Computed properties of In4ClI3 (P3m1)

In4ClI3 was built from Ag4ClI3 (P3m1; itself made from AgI by substitution) by replacing Ag by In.

How was it computed?
Quantum ESPRESSO relaxed the cell in PBE+D3(BJ), with SPMS 1.0 norm-conserving PBE pseudopotentials, cutoffs of 60 Ry for the orbitals and 240 Ry for the density, and Gaussian smearing of 0.02 eV. That geometry also served for the hybrid HSE06@PBE (GPAW).

Computing times, on virtual CPUs of a shared server
Method | k-points | One run
PBE+D3(BJ) (Quantum ESPRESSO) | 6×6×2 | 2.7 min on 2 CPUs
r2SCAN+rVV10 (VASP) | 6×6×2 | not given
HSE06@PBE (GPAW) | 4×4×1 | not given
One run is the wall time to compute the 8-atom cell from scratch, at fixed geometry with those k-points, plus any analysis of its bands, orbitals and charges, which differs between methods.

The cell's proportions changed by 39% as it relaxed. The HSE06@PBE k-mesh misses a band edge, which was reached by a step of 0.41 eV along the PBE+D3(BJ) bands. Spin-orbit coupling is left out of the properties listed below, though the crystal holds I. The formation energy's elemental references include the I2 molecule.

What does the calculation predict?
Band gap (eV): PBE+D3(BJ) gives 0.21, HSE06@PBE gives 0.51
Formation energy (eV/atom): PBE+D3(BJ) gives −0.627
Volume per atom (Å³): PBE+D3(BJ) gives 36.94

Local-orbital LDA in the program SIESTA disagrees on the volume per atom, giving 32.49 Å³.

What is known of its stability?
At 0 K, local-orbital LDA in the program SIESTA finds no imaginary vibration at the zone centre.

Where are the atoms?
The crystal is trigonal (P3m1). Its primitive cell in extended XYZ format, in Å:
8
Lattice="2.1295 3.6884 0 2.1295 -3.6884 0 0 0 -18.8151" pbc="T T T"
Cl 0 0 -18.158
In 0 0 -13.129
In 2.129 1.229 -10.652
In 2.129 -1.229 -0.804
In 0 0 -3.41
I 2.129 1.229 -15.059
I 2.129 -1.229 -5.349
I 0 0 -8.7